Crystal record: La6As2SeS3 (C2)

La6As2SeS3 was derived from La3AsSe2 (Immm) by replacing 75% of the Se by S in an ordered pattern.

Method
Structure relaxed by PBEsol in our DFT code. Relaxed separately: the machine-learned potential SevenNet-l3i5 and r2SCAN (our DFT code).

Computing times, on virtual CPUs of a shared AMD EPYC server
Method | k-points | One run
PBEsol (our DFT code) | 5×4×5 | 95 s on 1 CPU
r2SCAN (our DFT code) | 5×4×5 | 2 min on 1 CPU
SevenNet-l3i5 | n/a | under 1 s on 1 CPU
One run is the wall time to compute the 12-atom cell from scratch, at fixed geometry with those k-points, plus any analysis of its bands, orbitals and charges, which differs between methods.

The formation energy's elemental references include the S8 molecule. The density of states is a broadened average over interpolated bands, and can be 20% or more from the value at the Fermi level itself. The k-mesh alone can make changes of about 3% in the density of states, so its trend here is hardly resolved.

Structure
The crystal is monoclinic (C2). Its primitive cell in extended XYZ format, in Å:
12
Lattice="4.2115 0 -5.9423 4.2248 0 5.9518 -2.1057 -6.2889 2.9712" pbc="T T T"
As 4.221 -0.002 2.978
As 2.109 -6.259 0.002
Se 4.222 -4.211 2.978
S 0.003 -4.212 2.974
S 6.327 -2.077 0.007
S 2.109 -2.105 0.002
La 0.04 -0.042 -0.001
La 4.179 -0.042 0.006
La 2.075 -2.095 2.978
La 2.143 -2.095 -2.973
La -0.005 -4.153 0.058
La 4.224 -4.153 -0.053

Properties
Property | PBEsol | SevenNet-l3i5 | r2SCAN
Formation energy (eV/atom) | −1.994 | −1.980 | −2.243
Volume per atom (Å³) | 26.29 | 27.10 | 27.44
Bulk modulus (GPa) | 80 | 71 | 76
Density of states within 0.4 eV of E_F (states/eV per atom) | 0.47 | n/a | 0.47
Shear modulus (GPa) | 43 | 31 | 43
Debye temperature from elasticity (K) | 296 | 255 | 297

It has no band gap in PBEsol, and the states at the Fermi level are mainly La d. PBEsol in the program GPAW has no result, as it didn't converge within the allowed steps. OFR2 in the program VASP has no result, as it failed a test of convergence.

Stability
At 0 K, PBEsol finds no imaginary vibration at the zone centre.